Relaxed structures: W2CoB2

In W2CoB2, every Co atom was replaced by Fe or Ni. Each began in the structure of W2CoB2, and the atoms and the lattice relaxed within its symmetry.

W2CoB2 (Immm), relaxed in PBEsol (VASP):
{"group": "Immm", "cell": {"a": 3.164, "b": 4.528, "c": 7.049}, "sites": [["B", "4h", 0, 0.2073, 0.5], ["Co", "2a", 0, 0, 0], ["W", "4j", 0, 0.5, 0.2012]]}

W2CoB2 (Immm), relaxed in LDA (Quantum ESPRESSO):
{"group": "Immm", "cell": {"a": 3.141, "b": 4.495, "c": 7.009}, "sites": [["B", "4h", 0, 0.2073, 0.5], ["Co", "2a", 0, 0, 0], ["W", "4j", 0, 0.5, 0.2014]]}

W2FeB2 (Immm), relaxed in PBEsol (VASP):
{"group": "Immm", "cell": {"a": 3.145, "b": 4.551, "c": 7.08}, "sites": [["B", "4h", 0, 0.2064, 0.5], ["Fe", "2a", 0, 0, 0], ["W", "4j", 0, 0.5, 0.2031]]}

W2NiB2 (Immm), relaxed in PBEsol (VASP):
{"group": "Immm", "cell": {"a": 3.183, "b": 4.535, "c": 7.046}, "sites": [["B", "4h", 0, 0.2042, 0.5], ["Ni", "2a", 0, 0, 0], ["W", "4j", 0, 0.5, 0.2007]]}

W2NiB2 (Immm), relaxed in LDA (Quantum ESPRESSO):
{"group": "Immm", "cell": {"a": 3.163, "b": 4.502, "c": 7.004}, "sites": [["B", "4h", 0, 0.2041, 0.5], ["Ni", "2a", 0, 0, 0], ["W", "4j", 0, 0.5, 0.2008]]}
